Relaxed structures: BF2

Hydrostatic pressure was applied to BF2. The atoms and the lattice relaxed at each pressure.

BF2 (P21/c), relaxed in HSE06+D3 (VASP):
{"group": "P2_1/c", "cell": {"a": 4.769, "b": 6.545, "c": 6.355, "beta": 124.31}, "sites": [["B", "4e", 0.1462, 0.0675, 0.1333], ["F", "4e", 0.0511, 0.2081, 0.2318], ["F", "4e", 0.4758, 0.037, 0.2534]]}

BF2 (P21/c), relaxed in rev-vdW-DF2 (VASP):
{"group": "P2_1/c", "cell": {"a": 4.681, "b": 6.428, "c": 6.335, "beta": 125.2}, "sites": [["B", "4e", 0.1505, 0.0677, 0.1365], ["F", "4e", 0.0519, 0.211, 0.2368], ["F", "4e", 0.4936, 0.0366, 0.2634]]}

BF2 (P21/c), relaxed in r2SCAN+D3(BJ) (VASP):
{"group": "P2_1/c", "cell": {"a": 4.65, "b": 6.271, "c": 6.229, "beta": 125.2}, "sites": [["B", "4e", 0.1518, 0.0684, 0.1384], ["F", "4e", 0.055, 0.2133, 0.2424], ["F", "4e", 0.4949, 0.0369, 0.2652]]}

BF2 (P21/c), at 0.5 GPa, relaxed in HSE06+D3 (VASP):
{"group": "P2_1/c", "cell": {"a": 4.706, "b": 6.409, "c": 6.327, "beta": 124.8}, "sites": [["B", "4e", 0.1487, 0.0679, 0.1356], ["F", "4e", 0.0519, 0.2098, 0.2356], ["F", "4e", 0.4848, 0.0373, 0.2585]]}

BF2 (P21/c), at 0.5 GPa, relaxed in rev-vdW-DF2 (VASP):
{"group": "P2_1/c", "cell": {"a": 4.626, "b": 6.324, "c": 6.316, "beta": 125.64}, "sites": [["B", "4e", 0.1525, 0.0682, 0.1384], ["F", "4e", 0.0517, 0.2127, 0.2389], ["F", "4e", 0.4983, 0.5368, 0.2316]]}

BF2 (P21/c), at 0.5 GPa, relaxed in r2SCAN+D3(BJ) (VASP):
{"group": "P2_1/c", "cell": {"a": 4.599, "b": 6.194, "c": 6.207, "beta": 125.53}, "sites": [["B", "4e", 0.1536, 0.0688, 0.1398], ["F", "4e", 0.055, 0.2148, 0.244], ["F", "4e", 0.498, 0.5372, 0.2309]]}

BF2 (P21/c), at 1 GPa, relaxed in HSE06+D3 (VASP):
{"group": "P2_1/c", "cell": {"a": 4.607, "b": 6.53, "c": 6.083, "beta": 124.39}, "sites": [["B", "4e", 0.1527, 0.0701, 0.1353], ["F", "4e", 0.0579, 0.2142, 0.2369], ["F", "4e", 0.4938, 0.0396, 0.2584]]}

BF2 (P21/c), at 1 GPa, relaxed in rev-vdW-DF2 (VASP):
{"group": "P2_1/c", "cell": {"a": 4.56, "b": 6.38, "c": 6.14, "beta": 125.39}, "sites": [["B", "4e", 0.1558, 0.0697, 0.1386], ["F", "4e", 0.057, 0.2157, 0.2417], ["F", "4e", 0.4915, 0.5386, 0.2316]]}

BF2 (P21/c), at 1 GPa, relaxed in r2SCAN+D3(BJ) (VASP):
{"group": "P2_1/c", "cell": {"a": 4.502, "b": 6.455, "c": 5.859, "beta": 124.77}, "sites": [["B", "4e", 0.1586, 0.0717, 0.1383], ["F", "4e", 0.0652, 0.2191, 0.2459], ["F", "4e", 0.4896, 0.5412, 0.2345]]}

BF2 (P21/c), at 2 GPa, relaxed in HSE06+D3 (VASP):
{"group": "P2_1/c", "cell": {"a": 4.52, "b": 6.452, "c": 5.949, "beta": 124.77}, "sites": [["B", "4e", 0.1567, 0.0716, 0.1373], ["F", "4e", 0.0612, 0.2175, 0.2416], ["F", "4e", 0.4943, 0.5418, 0.2368]]}

BF2 (P21/c), at 2 GPa, relaxed in rev-vdW-DF2 (VASP):
{"group": "P2_1/c", "cell": {"a": 4.466, "b": 6.438, "c": 5.918, "beta": 125.29}, "sites": [["B", "4e", 0.1603, 0.0719, 0.1389], ["F", "4e", 0.0632, 0.2204, 0.2442], ["F", "4e", 0.4805, 0.5412, 0.2299]]}

BF2 (P21/c), at 2 GPa, relaxed in r2SCAN+D3(BJ) (VASP):
{"group": "P2_1/c", "cell": {"a": 4.417, "b": 6.477, "c": 5.713, "beta": 124.91}, "sites": [["B", "4e", 0.1625, 0.073, 0.139], ["F", "4e", 0.0694, 0.222, 0.2481], ["F", "4e", 0.4788, 0.5424, 0.2312]]}
